Relaxed structures: ZrTiSiGe

A uniaxial stress strained ZrTiSiGe along [010]. Positive strain is tensile. Indices refer to the conventional cell of the ordered crystal (Pm). The atoms and the rest of the lattice relaxed, so that the only stress is the imposed one.

ZrTiSiGe (Pm), -1.6% uniaxial strain along [010], relaxed in PBEsol:
{"group": "Pm", "cell": {"a": 5.214, "b": 3.665, "c": 13.708, "beta": 90.12}, "sites": [["Ge", "1a", 0.2187, 0, 0.1536], ["Ge", "1a", 0.4285, 0, 0.3872], ["Ge", "1b", 0.172, 0.5, 0.8565], ["Ge", "1b", 0.9779, 0.5, 0.6076], ["Si", "1a", 0.4709, 0, 0.9003], ["Si", "1a", 0.6748, 0, 0.6484], ["Si", "1b", 0.723, 0.5, 0.3412], ["Si", "1b", 0.9286, 0.5, 0.1043], ["Ti", "1a", 0.2053, 0, 0.7158], ["Ti", "1a", 0.7044, 0, 0.2103], ["Ti", "1a", 0.9419, 0, 0.9681], ["Ti", "1b", 0.193, 0.5, 0.2853], ["Zr", "1a", 0.9479, 0, 0.4574], ["Zr", "1b", 0.453, 0.5, 0.5356], ["Zr", "1b", 0.4544, 0.5, 0.0395], ["Zr", "1b", 0.6938, 0.5, 0.7889]]}

ZrTiSiGe (Pm), -0.8% uniaxial strain along [010], relaxed in PBEsol:
{"group": "Pm", "cell": {"a": 5.207, "b": 3.695, "c": 13.657, "beta": 90.13}, "sites": [["Ge", "1a", 0.2193, 0, 0.1535], ["Ge", "1a", 0.4292, 0, 0.3871], ["Ge", "1b", 0.1711, 0.5, 0.8566], ["Ge", "1b", 0.9774, 0.5, 0.6076], ["Si", "1a", 0.4698, 0, 0.9002], ["Si", "1a", 0.6743, 0, 0.6484], ["Si", "1b", 0.7237, 0.5, 0.3413], ["Si", "1b", 0.9296, 0.5, 0.1044], ["Ti", "1a", 0.2038, 0, 0.7159], ["Ti", "1a", 0.7057, 0, 0.2103], ["Ti", "1a", 0.9417, 0, 0.9681], ["Ti", "1b", 0.1947, 0.5, 0.2852], ["Zr", "1a", 0.9481, 0, 0.4575], ["Zr", "1b", 0.4531, 0.5, 0.5355], ["Zr", "1b", 0.4545, 0.5, 0.0396], ["Zr", "1b", 0.6921, 0.5, 0.7888]]}

ZrTiSiGe (Pm), +0.8% uniaxial strain along [010], relaxed in PBEsol:
{"group": "Pm", "cell": {"a": 5.192, "b": 3.754, "c": 13.56, "beta": 90.14}, "sites": [["Ge", "1a", 0.2207, 0, 0.1533], ["Ge", "1a", 0.4306, 0, 0.3869], ["Ge", "1b", 0.1692, 0.5, 0.8567], ["Ge", "1b", 0.9764, 0.5, 0.6077], ["Si", "1a", 0.4676, 0, 0.9001], ["Si", "1a", 0.6732, 0, 0.6484], ["Si", "1b", 0.7252, 0.5, 0.3413], ["Si", "1b", 0.9315, 0.5, 0.1048], ["Ti", "1a", 0.2006, 0, 0.7161], ["Ti", "1a", 0.7083, 0, 0.2104], ["Ti", "1a", 0.9416, 0, 0.9682], ["Ti", "1b", 0.198, 0.5, 0.2849], ["Zr", "1a", 0.9484, 0, 0.4577], ["Zr", "1b", 0.4532, 0.5, 0.5352], ["Zr", "1b", 0.4546, 0.5, 0.0396], ["Zr", "1b", 0.6889, 0.5, 0.7887]]}

ZrTiSiGe (Pm), +1.6% uniaxial strain along [010], relaxed in PBEsol:
{"group": "Pm", "cell": {"a": 5.185, "b": 3.784, "c": 13.512, "beta": 90.15}, "sites": [["Ge", "1a", 0.2214, 0, 0.1532], ["Ge", "1a", 0.4313, 0, 0.3868], ["Ge", "1b", 0.1681, 0.5, 0.8568], ["Ge", "1b", 0.976, 0.5, 0.6077], ["Si", "1a", 0.4665, 0, 0.9001], ["Si", "1a", 0.6725, 0, 0.6484], ["Si", "1b", 0.726, 0.5, 0.3413], ["Si", "1b", 0.9324, 0.5, 0.1049], ["Ti", "1a", 0.199, 0, 0.7162], ["Ti", "1a", 0.7096, 0, 0.2104], ["Ti", "1a", 0.9416, 0, 0.9682], ["Ti", "1b", 0.1997, 0.5, 0.2848], ["Zr", "1a", 0.9485, 0, 0.4578], ["Zr", "1b", 0.4534, 0.5, 0.535], ["Zr", "1b", 0.4547, 0.5, 0.0396], ["Zr", "1b", 0.6873, 0.5, 0.7887]]}

ZrTiSiGe (Pm), +1.6% uniaxial strain along [010], other dimensions held, relaxed in PBEsol:
{"group": "Pm", "cell": {"a": 5.199, "b": 3.784, "c": 13.608, "beta": 90.14}, "sites": [["Ge", "1a", 0.2213, 0, 0.1533], ["Ge", "1a", 0.4305, 0, 0.3869], ["Ge", "1b", 0.1686, 0.5, 0.8567], ["Ge", "1b", 0.9765, 0.5, 0.6076], ["Si", "1a", 0.4677, 0, 0.9001], ["Si", "1a", 0.6726, 0, 0.6484], ["Si", "1b", 0.7257, 0.5, 0.3414], ["Si", "1b", 0.9316, 0.5, 0.1049], ["Ti", "1a", 0.1995, 0, 0.7163], ["Ti", "1a", 0.7092, 0, 0.2106], ["Ti", "1a", 0.942, 0, 0.9684], ["Ti", "1b", 0.199, 0.5, 0.2847], ["Zr", "1a", 0.9479, 0, 0.4578], ["Zr", "1b", 0.4537, 0.5, 0.535], ["Zr", "1b", 0.4542, 0.5, 0.0394], ["Zr", "1b", 0.6879, 0.5, 0.7885]]}
